Relaxed structures: PdAuSn8

A uniaxial stress strained PdAuSn8 along [010]. Positive strain is tensile. Indices refer to the conventional cell of the ordered crystal (C222). The atoms and the rest of the lattice relaxed, so that the only stress is the imposed one.

PdAuSn8 (C222), -1.6% uniaxial strain along [010], relaxed in PBEsol:
{"group": "C222", "cell": {"a": 6.508, "b": 11.325, "c": 6.522}, "sites": [["Au", "2a", 0, 0, 0], ["Pd", "2c", 0, 0.5, 0.5], ["Sn", "8l", 0.1555, 0.3713, 0.1727], ["Sn", "8l", 0.1674, 0.1259, 0.6613]]}

PdAuSn8 (C222), -0.8% uniaxial strain along [010], relaxed in PBEsol:
{"group": "C222", "cell": {"a": 6.484, "b": 11.417, "c": 6.512}, "sites": [["Au", "2a", 0, 0, 0], ["Pd", "2c", 0, 0.5, 0.5], ["Sn", "8l", 0.1565, 0.3712, 0.1733], ["Sn", "8l", 0.1682, 0.1262, 0.6619]]}

PdAuSn8 (C222), +0.8% uniaxial strain along [010], relaxed in PBEsol:
{"group": "C222", "cell": {"a": 6.445, "b": 11.601, "c": 6.483}, "sites": [["Au", "2a", 0, 0, 0], ["Pd", "2c", 0, 0.5, 0.5], ["Sn", "8l", 0.1588, 0.3707, 0.1744], ["Sn", "8l", 0.1702, 0.127, 0.663]]}

PdAuSn8 (C222), +1.6% uniaxial strain along [010], relaxed in PBEsol:
{"group": "C222", "cell": {"a": 6.43, "b": 11.693, "c": 6.463}, "sites": [["Au", "2a", 0, 0, 0], ["Pd", "2c", 0, 0.5, 0.5], ["Sn", "8l", 0.1603, 0.3704, 0.1751], ["Sn", "8l", 0.1714, 0.1274, 0.6638]]}

PdAuSn8 (C222), +1.6% uniaxial strain along [010], other dimensions held, relaxed in PBEsol:
{"group": "C222", "cell": {"a": 6.463, "b": 11.693, "c": 6.499}, "sites": [["Au", "2a", 0, 0, 0], ["Pd", "2c", 0, 0.5, 0.5], ["Sn", "8l", 0.16, 0.371, 0.1749], ["Sn", "8l", 0.1713, 0.1268, 0.6634]]}
